Relaxed structures from a DFT study of interstitial B in CaF2 (Fm-3m)

They can include metastable forms and reference structures, such as a clean host or a free molecule. Learned potentials proposed many of the starting structures, and made any amorphous part.

A periodic cell (BCa39F78, charge +3), relaxed in r2SCAN:
118
Lattice="-8.1575 5.4383 8.1575 -8.1575 -8.1575 5.4383 8.1575 5.4383 8.1575" pbc="T T T"
Ca -2.736 0.022 2.758
F -4.007 -3.884 4.003
F 1.405 1.344 4.024
F -4.077 -1.312 4.093
F -1.352 -1.33 4.111
F -4.068 1.372 4.097
F -1.344 1.393 4.086
Ca -5.296 -4.984 5.312
Ca -5.444 -0.01 5.438
Ca -2.711 2.709 5.446
Ca -2.663 -2.64 5.495
Ca -0.009 0.03 5.48
Ca 2.713 2.778 5.459
F -6.838 -6.443 6.825
F -3.986 -4.158 6.842
F -6.742 -3.969 6.765
F -4.082 -1.385 6.812
F -6.807 -1.32 6.818
F -1.33 -1.322 6.83
F -6.766 1.354 6.834
F -4.07 1.366 6.79
F -1.356 1.38 6.794
F 1.37 1.384 6.769
F -1.382 4.092 6.791
F 1.344 4.114 6.792
F 4.027 4.107 6.815
F -6.93 4.046 6.919
F -4.125 4.125 6.869
Ca 7.726 5.274 8.017
Ca -2.736 0.019 8.145
Ca -5.374 2.648 8.125
Ca -0.001 2.764 8.126
Ca -2.665 5.39 8.114
Ca -5.458 -2.642 8.202
Ca -8.148 0.035 8.198
Ca -8.246 -5.306 8.27
F -6.565 4.923 9.315
F -6.806 -4.028 9.524
F -4.081 -4.037 9.524
F -9.516 -1.332 9.546
F -4.109 -1.312 9.532
F -1.393 -1.309 9.499
F -4.09 1.364 9.527
F -1.412 1.438 9.478
F 1.328 1.402 9.472
F -1.388 4.111 9.52
F 1.346 4.119 9.507
F 4.122 4.103 9.508
F -9.538 -4.021 9.572
F -6.796 -1.254 9.557
F -9.538 1.35 9.574
F -6.81 1.639 9.581
F -9.445 3.995 9.564
F -4.158 4.065 9.684
Ca -2.792 -2.664 10.847
Ca -0.122 0.142 10.755
Ca 2.713 2.807 10.807
Ca -8.146 -2.657 10.908
Ca -10.871 0.003 10.875
Ca -5.445 0.051 10.931
Ca -2.717 2.712 10.914
Ca -0.021 5.434 10.901
Ca -8.273 2.607 11.038
Ca -5.272 5.281 11.341
F -1.262 -1.328 12.166
F 1.329 1.277 12.159
F -6.809 4.004 12.235
F 1.357 4.037 12.238
F -3.987 6.834 12.168
F -9.522 -1.364 12.278
F -6.793 -1.325 12.279
F -4.038 -1.326 12.259
F -12.248 -1.207 12.287
F -9.566 1.324 12.34
F -6.836 1.342 12.323
F -4.101 1.37 12.277
F -1.37 1.379 12.25
F -1.357 4.104 12.254
F -1.326 6.824 12.285
F 1.36 6.775 12.26
F -3.983 3.992 12.454
F -14.584 -1.764 12.95
Ca -5.448 -2.679 13.609
Ca -2.731 0.041 13.626
Ca -0.025 2.764 13.615
Ca 0.03 8.12 13.62
Ca -8.186 -0.008 13.674
Ca -5.445 2.649 13.724
Ca -2.642 5.446 13.692
B -14.282 -1.978 14.302
F -12.938 -1.746 14.62
F -1.309 -1.392 14.93
F -4.093 6.798 14.914
F -1.546 9.427 14.885
F -6.872 -1.352 14.998
F -9.786 -1.33 14.999
F -4.071 -1.346 14.973
F -9.469 1.419 15.036
F -6.801 1.353 15.048
F -4.064 1.351 15.015
F -1.351 1.372 14.985
F -6.794 4.092 15.028
F -4.082 4.098 15.038
F -1.339 4.088 15.001
F -1.339 6.807 15.02
Ca -5.446 5.458 16.342
Ca -2.794 8.095 16.329
Ca -5.441 -0.026 16.351
Ca -8.124 2.76 16.387
Ca -2.722 2.751 16.35
Ca -10.74 0.14 16.466
F -4.062 1.349 17.715
F -6.761 1.361 17.748
F -4.102 4.067 17.724
F -4.115 6.789 17.677
F -9.455 1.44 17.758
F -6.815 4.101 17.957
Ca -5.37 2.663 19.006

A periodic cell (BCa39F78, charge +1), relaxed in r2SCAN:
118
Lattice="-8.1575 5.4383 8.1575 -8.1575 -8.1575 5.4383 8.1575 5.4383 8.1575" pbc="T T T"
F -1.369 -1.293 1.317
Ca -2.762 -0.058 2.778
F -1.365 1.405 4.007
F 1.369 1.402 4.01
F -4.04 -4.06 4.067
F -4.077 -1.384 4.091
F -1.352 -1.341 4.067
F -4.076 1.327 4.096
Ca -5.387 -5.373 5.368
Ca -0.001 -0.004 5.449
Ca -2.696 -2.722 5.458
Ca -5.452 -0.054 5.455
Ca -2.745 2.711 5.487
Ca 2.751 2.711 5.487
B -8.15 -5.982 5.974
F -9.228 -6.688 6.662
F -7.07 -6.671 6.678
F -6.755 3.897 6.696
F -4.065 -4.08 6.783
F -6.799 -1.423 6.814
F -4.056 -1.367 6.81
F -1.341 -1.363 6.798
F -6.797 1.285 6.796
F -4.074 1.333 6.81
F -1.354 1.356 6.77
F 1.358 1.354 6.77
F -4.08 4.072 6.815
F 4.086 4.073 6.816
F -1.364 4.08 6.86
F 1.371 4.079 6.858
F -6.736 -4.098 6.984
Ca -5.401 -2.682 8.191
Ca -8.156 -0.032 8.157
Ca -2.686 -0.017 8.172
Ca -5.409 2.665 8.158
Ca 0.005 2.7 8.182
Ca -2.735 5.435 8.172
Ca 2.739 5.438 8.17
Ca -8.153 -5.181 8.513
F -4.091 -4.116 9.504
F -4.068 -1.357 9.533
F -1.354 -1.385 9.544
F -9.514 -1.332 9.548
F -6.796 -1.33 9.544
F -4.066 1.344 9.514
F -1.347 1.33 9.528
F 1.348 1.33 9.526
F -9.509 1.397 9.516
F -6.803 1.396 9.518
F -4.089 4.069 9.53
F -1.365 4.066 9.531
F 1.37 4.069 9.532
F 4.091 4.069 9.527
F -6.789 4.153 9.475
F -9.557 -3.978 9.685
F -6.752 -3.977 9.687
Ca -2.751 -2.766 10.834
Ca -10.863 0.015 10.878
Ca -5.449 0.015 10.88
Ca -8.154 2.72 10.88
Ca -2.711 2.716 10.864
Ca 2.712 2.713 10.86
Ca -5.39 5.38 10.935
Ca 0.001 5.385 10.884
Ca -8.154 -2.645 10.994
Ca 0.004 -0.054 10.97
F -1.413 -1.558 12.239
F -12.225 -1.349 12.234
F -4.086 -1.35 12.232
F -9.501 1.38 12.24
F -6.81 1.379 12.238
F -4.108 1.374 12.223
F -1.416 1.362 12.202
F 1.424 1.362 12.206
F -6.802 4.098 12.232
F -1.379 6.737 12.213
F 1.381 6.736 12.213
F -9.529 -1.328 12.279
F -6.782 -1.328 12.28
F -1.349 4.029 12.262
F 1.354 4.027 12.26
F -4.079 4.057 12.25
F -4.079 6.767 12.255
Ca -2.765 0.064 13.523
Ca 0.001 8.035 13.509
Ca -8.154 0.011 13.627
Ca 0.002 2.599 13.632
Ca -5.453 2.711 13.613
Ca -2.701 5.384 13.612
F -4.086 1.355 14.938
F -1.402 9.336 14.852
F -12.386 -1.362 14.956
F -9.547 -1.375 14.966
F -6.762 -1.376 14.966
F -3.921 -1.366 14.958
F -9.519 1.348 14.961
F -6.793 1.35 14.964
F -1.356 4.014 14.97
F -6.808 4.076 14.957
F -4.1 4.072 14.974
F -1.358 6.724 14.956
F -4.082 6.77 14.964
F -1.414 1.33 15.142
Ca -0.001 10.51 16.058
Ca -10.893 -0.023 16.309
Ca -5.418 -0.024 16.308
Ca -8.158 2.704 16.332
Ca -2.75 2.752 16.345
Ca -5.466 5.428 16.337
Ca -2.748 8.099 16.313
F -9.523 1.316 17.649
F -6.792 1.313 17.647
F -4.065 1.322 17.664
F -6.8 4.051 17.705
F -4.084 4.078 17.689
F -4.085 6.784 17.677
Ca -5.406 2.669 18.994
F -6.742 3.876 20.403

A periodic cell (BCa39F78, charge -1, atomic moments summing to 1 μB), relaxed in r2SCAN:
118
Lattice="-8.1575 5.4383 8.1575 -8.1575 -8.1575 5.4383 8.1575 5.4383 8.1575" pbc="T T T"
F -1.375 -1.371 1.363
Ca -2.726 0.004 2.714
F -4.033 -4.03 4.01
F -1.367 -1.364 4.081
F -4.088 -1.344 4.08
F -4.1 1.367 4.078
F -1.415 1.365 4.115
F 1.3 1.31 4.288
Ca -5.376 -5.376 5.345
Ca -2.713 -2.709 5.429
Ca -5.45 0.011 5.437
Ca 2.696 2.695 5.412
Ca -8.149 -8.143 5.452
Ca -0.02 -0.02 5.459
Ca -2.745 2.714 5.452
F -6.842 -3.867 6.743
F -4.043 -4.043 6.754
F -4.089 -1.353 6.789
F -1.377 -1.374 6.811
F -6.806 -1.275 6.79
F -1.379 1.349 6.815
F -6.806 1.389 6.794
F -4.088 1.352 6.803
F -6.802 4.079 6.786
F -4.079 4.074 6.795
F -1.351 4.058 6.799
F 1.352 4.068 6.802
F 4.063 4.066 6.79
B -6.725 -6.726 6.87
F 1.349 1.349 6.875
F -5.866 -5.872 7.728
Ca -5.459 -2.749 8.137
Ca -2.701 5.417 8.142
Ca 2.712 5.43 8.15
Ca -8.253 -5.38 8.22
Ca -8.155 0.003 8.153
Ca -2.735 -0.015 8.162
Ca -5.447 2.719 8.158
Ca 0.001 2.705 8.163
F -4.089 -4.093 9.51
F -9.519 -1.351 9.508
F -6.804 -1.379 9.51
F -4.088 -1.379 9.509
F -1.371 -1.37 9.513
F -6.799 1.295 9.52
F -4.083 1.335 9.516
F -1.366 1.343 9.514
F -9.52 1.361 9.508
F 1.359 1.358 9.53
F -6.787 3.919 9.529
F -4.047 4.026 9.528
F -1.347 4.061 9.518
F 1.356 4.079 9.511
F 4.073 4.081 9.507
F -6.845 -4.053 9.55
F -9.59 -4.033 9.562
Ca -8.161 -2.715 10.882
Ca -2.729 -2.732 10.873
Ca -10.864 0.002 10.854
Ca -5.445 -0.025 10.869
Ca -0.001 -0.008 10.877
Ca -8.158 2.714 10.873
Ca -2.708 2.692 10.874
Ca 2.714 2.735 10.858
Ca -5.377 5.343 10.939
Ca 0.001 5.444 10.871
F -12.202 -1.351 12.187
F -9.507 -1.362 12.224
F -6.802 -1.372 12.236
F -4.089 -1.379 12.23
F -1.38 -1.365 12.223
F -6.795 1.334 12.235
F -4.089 1.33 12.23
F -9.509 1.351 12.235
F -1.366 1.358 12.234
F 1.366 1.396 12.197
F -1.361 4.089 12.221
F 1.362 4.097 12.222
F -1.355 6.799 12.235
F 1.347 6.805 12.236
F -6.792 4.028 12.262
F -4.035 4.004 12.282
F -4.046 6.75 12.27
Ca -8.157 -0.008 13.595
Ca -2.726 -0.012 13.596
Ca -5.448 2.692 13.606
Ca -0.016 2.738 13.576
Ca -2.712 5.436 13.606
Ca -0.007 8.168 13.597
F -12.025 -1.41 14.901
F -9.442 -1.371 14.948
F -6.792 -1.366 14.949
F -9.514 1.35 14.945
F -6.809 4.059 14.945
F -1.38 9.503 14.937
F -4.14 -1.362 14.954
F -1.517 -1.347 14.968
F -6.809 1.346 14.957
F -4.098 1.355 14.958
F -1.41 1.391 14.964
F -4.093 4.076 14.96
F -1.368 4.087 14.954
F -4.081 6.793 14.955
F -1.363 6.798 14.955
Ca -10.905 -0.023 16.293
Ca -5.453 -0.006 16.314
Ca -8.169 2.709 16.311
Ca -2.743 2.73 16.313
Ca -5.449 5.436 16.311
Ca -2.721 8.163 16.307
F -6.809 4.075 17.613
F -9.532 1.354 17.662
F -6.814 1.358 17.666
F -4.105 1.358 17.672
F -4.083 4.083 17.662
F -4.082 6.801 17.656
Ca -5.448 2.722 19.032
F -6.788 4.094 20.235

A periodic cell (BCa39F78, charge -3, atomic moments summing to 1 μB), relaxed in r2SCAN:
118
Lattice="-8.1575 5.4383 8.1575 -8.1575 -8.1575 5.4383 8.1575 5.4383 8.1575" pbc="T T T"
F -1.351 -1.381 1.368
Ca -2.716 -0.006 2.721
F -4.006 -4.139 4.046
F -1.321 -1.354 4.064
F -3.973 -1.268 4.108
F -1.377 1.338 4.095
F 1.362 1.318 4.065
F -4.062 1.38 4.06
Ca -5.456 -5.393 5.397
Ca 0.016 -0.02 5.423
Ca -2.727 2.729 5.431
Ca 2.738 2.694 5.444
F -5.417 -2.677 5.578
Ca -2.952 -2.665 5.712
Ca -5.368 -0.251 5.727
F -7.034 -4.326 6.726
F -6.806 -6.887 6.804
F -1.262 -1.312 6.751
F -6.8 1.338 6.804
F 1.402 1.349 6.796
F -4.024 1.452 6.752
F -1.229 1.475 6.756
F 4.078 4.049 6.811
F -6.776 4.072 6.77
F -4.066 4.126 6.782
F -1.351 4.104 6.813
F 1.39 4.081 6.778
F -4.096 -4.334 6.881
F -7.051 -1.372 6.906
Ca -5.699 -2.996 8.016
Ca -8.254 -5.529 8.149
Ca -5.435 2.72 8.11
Ca -8.156 5.386 8.148
B -4.081 -1.363 8.181
Ca -8.177 0.001 8.216
Ca 0.107 2.796 8.163
Ca 2.724 5.43 8.154
Ca -2.445 0.259 8.292
F -1.104 -1.365 9.414
F -4.048 1.6 9.428
F -9.551 -4.086 9.518
F -9.555 -1.38 9.522
F -6.776 1.346 9.509
F -9.509 1.365 9.532
F 1.46 1.398 9.505
F -6.795 4.029 9.512
F -4.066 4.122 9.514
F 1.389 4.108 9.544
F -1.345 4.152 9.512
F -6.92 -4.206 9.555
F -4.127 -4.19 9.556
F -6.898 -1.415 9.573
F -1.112 1.59 9.585
F 4.08 4.068 9.552
Ca -2.79 -2.482 10.59
Ca -5.195 -0.071 10.594
F -2.72 -0.045 10.749
Ca -8.167 -2.715 10.893
Ca -10.86 0.01 10.889
Ca -0.091 -0.014 10.911
Ca -8.154 2.689 10.917
Ca -2.695 2.655 10.915
Ca -5.427 5.408 10.86
Ca 0.007 5.475 10.889
Ca 2.752 2.74 11.04
F 1.316 1.288 12.134
F -4.183 -1.459 12.205
F -12.245 -1.356 12.233
F -9.539 -1.362 12.236
F -6.801 1.35 12.229
F -9.512 1.352 12.249
F -6.772 4.067 12.237
F -4.065 4.06 12.238
F -1.357 4.088 12.232
F 1.311 4.175 12.196
F -4.081 6.736 12.248
F 1.341 6.841 12.237
F -1.307 -1.475 12.281
F -6.842 -1.392 12.268
F -4.148 1.407 12.267
F -1.311 1.42 12.343
F -1.372 6.789 12.264
Ca -2.747 -0.035 13.43
Ca -10.88 -2.704 13.612
Ca -8.155 0.012 13.56
Ca -5.448 2.692 13.585
Ca 0.091 2.719 13.566
Ca -2.715 5.398 13.604
Ca 0.003 8.149 13.597
F -4.074 -1.366 14.918
F -1.38 -1.398 14.928
F -6.799 1.337 14.945
F -4.114 1.332 14.947
F -1.431 4.044 14.949
F -6.757 4.079 14.95
F -12.244 -1.416 14.956
F -6.797 -1.353 14.959
F -9.514 -1.326 14.964
F -1.451 1.31 14.967
F -9.53 1.364 14.964
F -4.1 4.061 14.957
F -4.057 6.773 14.957
F -1.363 6.763 14.968
F -1.325 9.453 14.963
Ca -5.429 -0.041 16.332
Ca -8.132 2.703 16.262
Ca -2.736 2.691 16.286
Ca -5.417 5.45 16.345
Ca -2.719 8.182 16.301
Ca -10.871 -0.016 16.361
F -9.509 1.366 17.67
F -6.788 1.377 17.662
F -4.093 1.37 17.675
F -6.723 4.098 17.683
F -4.053 4.08 17.673
F -4.039 6.808 17.685
Ca -5.437 2.743 19.026
F -6.796 4.054 20.397

A periodic cell (BCa39F78, charge -2, atomic moments summing to 0.5 μB), relaxed in r2SCAN:
118
Lattice="-8.1575 5.4383 8.1575 -8.1575 -8.1575 5.4383 8.1575 5.4383 8.1575" pbc="T T T"
F -1.392 -1.391 1.368
Ca -2.704 0.006 2.712
F -4.024 -4.036 4.02
F -1.375 -1.379 4.095
F -4.086 -1.34 4.088
F -4.096 1.37 4.077
F -1.419 1.351 4.136
F 1.33 1.345 4.381
Ca -5.391 -5.449 5.415
Ca -2.719 -2.72 5.434
Ca -5.441 0.015 5.442
Ca -0.011 -0.018 5.442
Ca -2.725 2.717 5.444
Ca 2.717 2.71 5.424
Ca -8.109 -8.12 5.488
B -6.757 -6.822 6.847
F -4.022 -4.02 6.785
F -6.841 -3.851 6.757
F -1.373 -1.371 6.81
F -6.798 -1.268 6.795
F -4.085 -1.344 6.796
F -6.798 1.387 6.795
F -4.077 1.355 6.799
F -1.369 1.35 6.82
F -6.788 4.064 6.766
F -4.056 4.066 6.781
F -1.34 4.059 6.811
F 1.36 4.074 6.822
F 4.074 4.08 6.81
F 1.358 1.354 6.92
F -5.853 -5.86 7.741
Ca -5.456 -2.766 8.144
Ca -2.711 5.424 8.147
Ca -8.184 -5.454 8.205
Ca -8.15 0.001 8.156
Ca -2.729 -0.01 8.161
Ca -5.435 2.737 8.154
Ca 0.008 2.709 8.172
Ca 2.718 5.432 8.162
F -4.063 -4.072 9.536
F -9.513 -1.352 9.513
F -6.799 -1.381 9.514
F -4.08 -1.373 9.513
F -1.365 -1.36 9.507
F -6.794 1.273 9.52
F -4.078 1.338 9.515
F -9.516 1.353 9.512
F -1.371 1.357 9.512
F 1.364 1.365 9.548
F -6.779 3.849 9.525
F -4.028 4.029 9.521
F -1.337 4.069 9.526
F 1.362 4.081 9.528
F 4.068 4.077 9.521
F -9.577 -4.041 9.567
F -6.815 -4.037 9.579
Ca -8.159 -2.728 10.878
Ca -2.708 -2.717 10.89
Ca -10.866 0.002 10.867
Ca -5.442 -0.024 10.866
Ca -0.003 0.008 10.878
Ca -8.156 2.732 10.875
Ca -2.717 2.714 10.876
Ca 2.722 2.72 10.886
Ca -5.426 5.395 10.899
Ca 0.008 5.448 10.879
F -12.181 -1.363 12.177
F -9.496 -1.364 12.227
F -6.798 -1.374 12.239
F -4.092 -1.371 12.233
F -1.386 -1.34 12.215
F -9.5 1.346 12.239
F -6.79 1.331 12.234
F -4.092 1.341 12.224
F -1.374 1.379 12.224
F 1.359 1.403 12.212
F -1.354 4.098 12.228
F 1.367 4.105 12.233
F -1.34 6.808 12.244
F 1.356 6.812 12.241
F -6.795 4.018 12.274
F -4.036 4.021 12.277
F -4.024 6.773 12.288
Ca -8.151 -0.008 13.595
Ca -2.724 0.004 13.593
Ca -5.44 2.71 13.594
Ca -0.009 2.727 13.585
Ca -2.715 5.439 13.6
Ca 0.001 8.181 13.606
F -11.941 -1.366 14.914
F -9.499 1.355 14.948
F -6.798 4.064 14.936
F -1.379 9.501 14.934
F -9.407 -1.367 14.956
F -6.788 -1.36 14.955
F -4.167 -1.358 14.955
F -1.601 -1.323 14.957
F -6.799 1.353 14.95
F -4.098 1.364 14.953
F -1.405 1.399 14.954
F -4.082 4.077 14.964
F -1.364 4.093 14.956
F -4.067 6.797 14.969
F -1.355 6.798 14.957
Ca -10.897 -0.005 16.312
Ca -5.445 0.001 16.315
Ca -8.158 2.72 16.305
Ca -2.72 2.716 16.316
Ca -5.438 5.439 16.317
Ca -2.71 8.17 16.315
F -6.802 4.08 17.578
F -9.512 1.369 17.666
F -6.805 1.364 17.655
F -4.098 1.36 17.667
F -4.072 4.081 17.658
F -4.076 6.801 17.661
Ca -5.444 2.727 19.044
F -6.794 4.114 20.142

A periodic cell (BCa39F78, atomic moments summing to 0.6 μB), relaxed in r2SCAN:
118
Lattice="-8.1575 5.4383 8.1575 -8.1575 -8.1575 5.4383 8.1575 5.4383 8.1575" pbc="T T T"
F -1.356 -1.334 1.364
Ca -2.773 -0.028 2.73
F -3.95 -4.003 3.923
F -4.109 -1.359 4.091
F -1.363 -1.362 4.08
F -4.148 1.349 4.099
F -1.53 1.294 4.215
F 1.2 1.313 4.237
Ca -5.173 -5.454 5.112
Ca -2.696 -2.698 5.422
Ca -5.466 -0.03 5.45
Ca 2.683 2.699 5.388
Ca -8.109 -8.049 5.504
Ca -0.038 -0.046 5.509
Ca -2.818 2.697 5.52
F -6.92 -4.414 6.683
F -4.094 -4.033 6.661
F -6.8 -1.521 6.801
F -4.094 -1.363 6.815
F -1.39 -1.385 6.839
F -6.808 1.318 6.803
F -4.129 1.339 6.84
F 1.345 1.35 6.846
F -1.35 4.043 6.819
F -6.814 4.076 6.816
F -4.11 4.071 6.823
F 1.354 4.07 6.779
F 4.064 4.073 6.783
F -1.392 1.343 6.854
B -6.592 -5.949 7.017
F -5.586 -5.645 8.014
Ca -8.141 -0.015 8.142
Ca -2.665 5.394 8.141
Ca -5.417 -2.785 8.182
Ca -2.742 -0.014 8.192
Ca -5.463 2.738 8.186
Ca 0.001 2.701 8.169
Ca -8.495 -5.449 8.434
F -4.072 -4.072 9.528
F -6.938 -4.027 9.507
F -9.493 -1.352 9.482
F -4.089 -1.385 9.527
F -1.363 -1.37 9.546
F -6.779 -1.346 9.509
F -1.361 1.343 9.547
F -9.481 1.383 9.483
F -6.8 1.383 9.524
F -4.089 1.353 9.531
F 1.365 1.351 9.529
F -4.079 4.068 9.538
F -1.351 4.056 9.533
F 1.356 4.082 9.506
F 4.078 4.082 9.497
F -6.787 4.167 9.54
F -9.685 -3.995 9.654
Ca -10.802 0.017 10.787
Ca 2.723 2.746 10.825
Ca -8.164 -2.691 10.909
Ca -2.711 -2.728 10.899
Ca -5.434 -0.001 10.885
Ca 0.008 -0.008 10.875
Ca -2.728 2.71 10.881
Ca -8.147 2.752 10.877
Ca -0.009 5.443 10.881
Ca -5.417 5.469 10.91
F -12.112 -1.428 12.073
F -6.789 -1.353 12.238
F -4.066 -1.363 12.243
F -9.491 -1.345 12.227
F -9.475 1.362 12.22
F -6.785 1.361 12.232
F -4.072 1.352 12.25
F 1.424 1.375 12.209
F -6.792 4.079 12.25
F -4.078 4.061 12.241
F -1.364 4.056 12.242
F 1.341 4.065 12.234
F -1.37 6.792 12.224
F -1.334 -1.342 12.281
F -1.355 1.34 12.257
F -4.037 6.738 12.277
F 1.331 6.785 12.254
Ca -5.446 -2.724 13.578
Ca -8.154 0.005 13.603
Ca -2.741 -0.006 13.618
Ca -5.451 2.713 13.596
Ca -0.032 2.684 13.566
Ca -2.706 5.432 13.605
Ca -0.026 8.156 13.602
F -12.096 -1.409 14.806
F -9.544 1.346 14.947
F -4.089 4.081 14.938
F -1.35 4.067 14.946
F -4.09 6.803 14.934
F -9.478 -1.371 14.951
F -6.8 -1.372 14.952
F -4.115 -1.368 14.964
F -1.449 -1.352 15.034
F -6.817 1.353 14.962
F -4.102 1.356 14.963
F -1.401 1.374 15.023
F -6.813 4.056 14.966
F -1.36 6.794 14.954
F -1.345 9.546 14.971
Ca -10.932 -0.025 16.28
Ca -5.473 -0.02 16.314
Ca -8.18 2.692 16.326
Ca -2.773 2.743 16.313
Ca -5.441 5.445 16.299
Ca -2.712 8.173 16.288
F -4.088 4.091 17.632
F -4.066 6.802 17.623
F -9.547 1.344 17.671
F -6.832 1.34 17.678
F -4.133 1.334 17.672
F -6.808 4.067 17.651
Ca -5.452 2.685 18.993
F -6.737 4.076 20.319

A periodic cell (BCa39F78, charge +2, atomic moments summing to 0.6 μB), relaxed in r2SCAN:
118
Lattice="-8.1575 5.4383 8.1575 -8.1575 -8.1575 5.4383 8.1575 5.4383 8.1575" pbc="T T T"
F -1.425 -1.309 1.499
F -4.109 1.396 3.919
F -4.089 -3.903 4.131
F -3.433 -1.009 4.074
F -1.711 0.684 4.081
F 1.177 1.372 4.121
F -1.268 -1.486 4.366
B -2.248 -0.496 4.686
Ca -5.443 -5.446 5.437
Ca 2.726 2.733 5.448
Ca -5.489 0.085 5.483
Ca -2.808 2.776 5.48
Ca -2.69 -2.989 5.695
Ca 0.259 -0.034 5.676
F -6.758 -4.034 6.748
F -4.089 -1.434 6.678
F -1.291 1.372 6.671
F 1.308 4.06 6.747
F -6.797 -6.791 6.813
F -6.791 -1.322 6.779
F -6.8 1.381 6.818
F -4.073 1.359 6.763
F -6.805 4.088 6.826
F -4.102 4.101 6.817
F -1.408 4.086 6.775
F 4.059 4.078 6.835
F -4.097 -4.182 6.897
F -1.264 -1.454 6.907
F 1.457 1.375 6.876
Ca -8.064 -5.344 8.055
Ca -2.7 -0.021 8.114
Ca -0.031 2.731 8.142
Ca -5.44 -2.706 8.163
Ca -8.165 -0.017 8.16
Ca -5.444 2.732 8.177
F -4.064 -1.361 9.438
F -1.367 1.343 9.445
F -9.528 -4.307 9.481
F -6.793 -4.07 9.485
F -9.519 -1.414 9.517
F -6.804 -1.373 9.5
F -1.366 -1.375 9.545
F -6.792 1.348 9.51
F 1.336 1.322 9.492
F -9.504 1.358 9.545
F -4.067 1.35 9.468
F -6.834 4.067 9.544
F -4.109 4.082 9.526
F -1.372 4.077 9.498
F 1.315 4.06 9.485
F 3.955 4.077 9.505
F -4.084 -4.084 9.55
Ca 5.213 5.661 10.322
Ca -5.427 -0.011 10.835
Ca 2.629 2.628 10.785
Ca -2.718 2.733 10.833
Ca -8.186 -2.742 10.852
Ca -2.724 -2.725 10.886
Ca -10.854 -0.002 10.896
Ca -0.021 -0.022 10.866
Ca -8.102 2.651 10.855
Ca -5.458 5.425 10.89
Ca 0.005 5.439 10.872
F -9.521 -1.36 12.238
F -6.836 -1.363 12.188
F -4.087 -1.36 12.151
F -6.791 1.343 12.231
F 1.351 1.346 12.209
F -4.088 1.385 12.181
F -1.341 1.399 12.172
F -4.069 4.076 12.235
F -1.3 4.081 12.221
F 1.593 4.088 12.208
F -1.369 -1.359 12.271
F -12.233 -1.293 12.253
F -9.52 1.369 12.296
F -6.824 4.073 12.284
F -4.155 6.769 12.274
F -1.365 6.767 12.274
F 1.34 6.806 12.251
Ca -5.553 -2.716 13.487
Ca -2.716 0.115 13.476
Ca -16.289 -2.713 13.594
Ca -10.888 -2.701 13.616
Ca -8.143 -0.038 13.605
Ca -5.407 2.7 13.594
Ca 0.034 2.756 13.56
Ca -2.712 5.414 13.611
Ca -0.019 8.161 13.635
F -4.244 -1.193 14.703
F -1.358 -1.238 14.947
F -6.809 1.366 14.947
F -4.053 1.38 14.947
F -1.321 1.405 14.903
F -1.336 4.079 14.949
F -12.253 -1.385 14.981
F -9.53 -1.387 14.977
F -6.823 -1.381 14.955
F -4.043 4.071 14.968
F -4.054 6.791 14.976
F -1.36 6.795 14.986
F -1.373 9.521 15.044
F -9.474 1.246 15.076
F -6.693 4.026 15.054
Ca -5.498 0.059 16.296
Ca -2.707 2.703 16.3
Ca -2.724 8.126 16.317
Ca -10.886 -0.081 16.405
Ca -8.121 2.67 16.416
Ca -5.362 5.406 16.37
F -9.525 1.335 17.743
F -6.787 1.345 17.723
F -4.088 1.379 17.684
F -6.779 4.074 17.716
F -4.037 4.07 17.706
F -4.059 6.793 17.716
Ca -5.44 2.739 19.061
F -6.803 4.084 20.417

A periodic cell (BCa20F40, charge +3), relaxed in r2SCAN:
61
Lattice="-2.7192 5.4383 8.1575 8.1575 5.4383 2.7192 -8.1575 5.4383 -2.7192" pbc="T T T"
Ca -7.98 5.657 -2.294
F -4.045 6.801 -1.336
F -4.077 4.116 -1.21
F -6.645 6.908 -1.179
Ca 0.035 5.382 0.012
Ca -5.383 5.467 0.127
Ca -2.819 8.055 0.097
Ca -2.811 2.861 0.203
F -1.333 9.578 1.223
F 1.396 4.074 1.344
F -1.342 6.822 1.335
F -4.102 9.469 1.343
F 1.425 9.531 1.301
F -1.348 4.16 1.438
F -6.779 6.813 1.407
F 1.406 6.776 1.358
F 4.23 6.883 1.411
F -4.072 6.778 1.479
F -4.097 4.089 1.714
Ca -2.764 10.823 2.623
Ca 2.716 5.41 2.716
Ca -2.631 5.526 2.747
Ca -0.004 8.145 2.653
Ca -5.49 8.209 2.745
Ca 0.058 2.795 2.766
F -1.28 12.069 3.916
F 1.286 6.767 4.009
F 4.036 6.773 4.047
F 6.785 6.92 4.023
F -1.377 9.475 3.974
F 1.357 9.482 3.99
F -4.129 12.307 3.973
F 1.367 4.127 4.119
F -1.385 6.783 4.131
F -7.042 9.538 4.149
F -4.13 9.585 4.091
F -1.349 3.943 4.16
F -4.187 6.857 4.184
Ca 2.582 8.021 5.331
Ca 0.034 10.818 5.34
Ca -2.596 13.114 5.289
Ca 0.014 5.489 5.397
Ca -2.659 8.241 5.378
Ca -5.516 10.825 5.455
F -2.063 4.392 6.512
F -3.813 5.911 6.584
F 1.477 9.495 6.702
F -4.02 12.006 6.719
F 1.218 12.316 6.734
F 1.322 6.775 6.795
F -1.292 9.559 6.751
F -1.309 12.311 6.84
F -4.151 14.55 6.766
F -1.415 6.825 6.917
F -4.069 9.193 6.862
F 4.499 9.906 7.499
Ca 2.358 11.027 8.01
Ca 0.052 8.178 8.166
Ca 0.053 13.56 8.294
B 4.766 10.086 8.866
F 1.422 9.573 9.483
